Relaxed structures: PdSn

In PdSn, every Sn atom was replaced by Ga, Cd or In. Each began in the structure of PdSn, and the atoms and the lattice relaxed within its symmetry.

PdSn (Pnma), relaxed in AM05 (VASP):
{"group": "Pnma", "cell": {"a": 6.116, "b": 3.945, "c": 6.26}, "sites": [["Pd", "4c", 0.0125, 0.25, 0.8155], ["Sn", "4c", 0.1874, 0.25, 0.4025]]}

PdSn (Pnma), relaxed in rev-vdW-DF2 (CP2K):
{"group": "Pnma", "cell": {"a": 6.286, "b": 3.984, "c": 6.539}, "sites": [["Pd", "4c", 0.0089, 0.25, 0.811], ["Sn", "4c", 0.1929, 0.25, 0.4076]]}

PdGa (Pnma), relaxed in HSE06 (our DFT code):
{"group": "Pnma", "cell": {"a": 5.415, "b": 4.258, "c": 5.27}, "sites": [["Ga", "4c", 0.1601, 0.25, 0.3594], ["Pd", "4c", 0.0553, 0.25, 0.8314]]}

PdCd (Pnma), relaxed in PBEsol (our DFT code):
{"group": "Pnma", "cell": {"a": 5.063, "b": 4.646, "c": 5.634}, "sites": [["Cd", "4c", 0.1025, 0.25, 0.3751], ["Pd", "4c", 0.0872, 0.25, 0.8749]]}

PdCd (Pnma), relaxed in TM (VASP):
{"group": "Pnma", "cell": {"a": 5.067, "b": 4.668, "c": 5.659}, "sites": [["Cd", "4c", 0.1003, 0.25, 0.3754], ["Pd", "4c", 0.0878, 0.25, 0.8754]]}

PdCd (Pnma), relaxed in HSE06 (our DFT code):
{"group": "Pnma", "cell": {"a": 5.17, "b": 4.69, "c": 5.683}, "sites": [["Cd", "4c", 0.1084, 0.25, 0.3752], ["Pd", "4c", 0.0923, 0.25, 0.8749]]}

PdIn (Pnma), relaxed in AM05 (VASP):
{"group": "Pnma", "cell": {"a": 5.741, "b": 4.491, "c": 5.492}, "sites": [["In", "4c", 0.1605, 0.25, 0.3587], ["Pd", "4c", 0.0505, 0.25, 0.8432]]}

PdIn (Pnma), relaxed in TM (VASP):
{"group": "Pnma", "cell": {"a": 5.626, "b": 4.544, "c": 5.527}, "sites": [["In", "4c", 0.151, 0.25, 0.3627], ["Pd", "4c", 0.0599, 0.25, 0.8483]]}

PdIn (Pnma), relaxed in HSE06 (our DFT code):
{"group": "Pnma", "cell": {"a": 5.784, "b": 4.52, "c": 5.544}, "sites": [["In", "4c", 0.1625, 0.25, 0.3587], ["Pd", "4c", 0.0513, 0.25, 0.841]]}

PdIn (Pnma), relaxed in rev-vdW-DF2 (CP2K):
{"group": "Pnma", "cell": {"a": 5.903, "b": 4.531, "c": 5.572}, "sites": [["In", "4c", 0.1642, 0.25, 0.3577], ["Pd", "4c", 0.0463, 0.25, 0.8408]]}

PdGa (Pnma), held on the lattice of PdSn, relaxed in PBEsol (our DFT code):
{"group": "Pnma", "cell": {"a": 6.124, "b": 3.937, "c": 6.288}, "sites": [["Ga", "4c", 0.2091, 0.25, 0.4065], ["Pd", "4c", 0.0068, 0.25, 0.79]]}

PdGa (Pnma), held on the lattice of PdSn, relaxed in r2SCAN (our DFT code):
{"group": "Pnma", "cell": {"a": 6.145, "b": 3.906, "c": 6.483}, "sites": [["Ga", "4c", 0.2217, 0.25, 0.4117], ["Pd", "4c", 0.004, 0.25, 0.7756]]}

PdGa (Pnma), held on the lattice of PdSn, relaxed in HSE06 (our DFT code):
{"group": "Pnma", "cell": {"a": 6.023, "b": 3.99, "c": 6.414}, "sites": [["Ga", "4c", 0.2146, 0.25, 0.4055], ["Pd", "4c", 0.0105, 0.25, 0.7812]]}
